Computed properties of LaNi3Zn2 (Cmcm)

The starting structure is a calculated one from the Alexandria database (agm003427382).

Structure relaxed by r2SCAN in our DFT code. Also run on that structure: the hybrid HSE06 (our DFT code). Relaxed separately: PBEsol (our DFT code) and the machine-learned potential MACE-MPA-0.

Computing times, on virtual CPUs of a shared Intel Xeon server
Method | k-points | One run
r2SCAN (our DFT code) | 5×5×6 | 2 min on 1 CPU
r2SCAN (VASP) | 5×5×6 | not given
PBEsol (our DFT code) | 5×5×6 | 42 s on 1 CPU
r2SCAN (our DFT code, second run) | 5×5×6 | 1.7 min on 1 CPU
HSE06 (our DFT code) | 5×5×6 | 97 s on 6 CPUs
MACE-MPA-0 | n/a | under 1 s on 1 CPU
One run is the wall time to compute the 12-atom cell from scratch, at fixed geometry with those k-points, plus any analysis of its bands, orbitals and charges, which differs between methods.

The properties listed below are for a state with no moment on Ni. HSE06 tends to make a metal's bands too wide and its moments too large, so a GGA is often nearer to measurement. The density of states is a broadened average over interpolated bands, and can be 20% or more from the value at the Fermi level itself.

The crystal is orthorhombic, Cmcm (No. 63), with a = 9.472 Å, b = 8.117 Å, c = 4.995 Å. Its sites are Ni 4c (0, 0.570, 1/4), 8g (0.304, 0.261, 1/4); Zn 8e (0.282, 0, 0); La 4c (0, 0.205, 1/4).

Property | Method and value
Formation energy (eV/atom) | r2SCAN gives −0.272, PBEsol gives −0.278, MACE-MPA-0 gives −0.302
Volume per atom (Å³) | r2SCAN gives 16.00, PBEsol gives 15.64, MACE-MPA-0 gives 16.65
Bulk modulus (GPa) | PBEsol gives 92, MACE-MPA-0 gives 77
Density of states within 0.4 eV of E_F (states/eV per atom) | r2SCAN gives 0.70, HSE06 gives 0.43, PBEsol gives 0.74
Shear modulus (GPa) | PBEsol gives 36, MACE-MPA-0 gives 33
Debye temperature from elasticity (K) | PBEsol gives 285, MACE-MPA-0 gives 277
Highest phonon at Γ (cm⁻¹) | PBEsol gives 309, MACE-MPA-0 gives 275

It has no band gap in r2SCAN. It has none in HSE06 either.

At 0 K, PBEsol finds no imaginary vibration at the zone centre.